HfTi3Co2Au2 (Cm)

This crystal was built from Hf2CoAu (P21/m) by replacing 75% of the Hf by Ti in an ordered pattern.

VASP relaxed the cell in r2SCAN, with PBE PAW potentials (Ti_sv, Co, Hf_pv, Au), a 450 eV cutoff, Gaussian smearing of 0.1 eV. That geometry also served for BEEF-vdW (VASP). A copy was also relaxed with PBEsol (VASP).

Computing times, on virtual CPUs of a shared Intel Xeon server
Method | k-points | One run
r2SCAN (VASP) | 5×5×5 | not given
r2SCAN (GPAW) | 5×5×5 | 14 min on 8 CPUs
PBEsol (VASP) | 5×5×5 | not given
BEEF-vdW (VASP) | 5×5×5 | not given
One run is the wall time to compute the 16-atom cell from scratch, at fixed geometry with those k-points, plus any analysis of its bands, orbitals and charges, which differs between methods.

The properties listed below are for a state with no moment on Co. BEEF-vdW is a GGA with nonlocal correlation for dispersion forces, fitted with surface chemistry in mind. The density of states is a broadened average over interpolated bands, and can be 20% or more from the value at the Fermi level itself.

Property | Method and value
Formation energy (eV/atom) | r2SCAN gives −0.344, PBEsol gives −0.400
Volume per atom (Å³) | r2SCAN gives 15.82, PBEsol gives 15.42
Density of states within 0.4 eV of E_F (states/eV per atom) | r2SCAN gives 0.75, PBEsol gives 0.87, BEEF-vdW gives 0.89

It has no band gap in r2SCAN, and the states at the Fermi level are mainly Ti d and Co d. The machine-learned potential SevenNet-0 has no result, as it relaxes the crystal to another structure.

Its r2SCAN energy of mixing from Hf2CoAu and Ti2CoAu in the P21/m structure is +18 meV/atom.

Monoclinic, Cm (No. 8), with a = 10.825 Å, b = 8.465 Å, c = 6.213 Å, β = 117.2°
Co 4b (0.0414, 0.251, 0.188), 2a (0.2114, 0, 0.812), 2a (0.7068, 0, 0.832)
Ti 4b (0.2430, 0.239, 0.581), 2a (0.0064, 0, 0.415), 4b (0.3020, 0.253, 0.090), 2a (0.4497, 0, 0.909)
Hf 2a (0.5026, 0, 0.414), 2a (0.9434, 0, 0.893)
Au 4b (0.0322, 0.251, 0.723), 2a (0.7260, 0, 0.291), 2a (0.2163, 0, 0.268)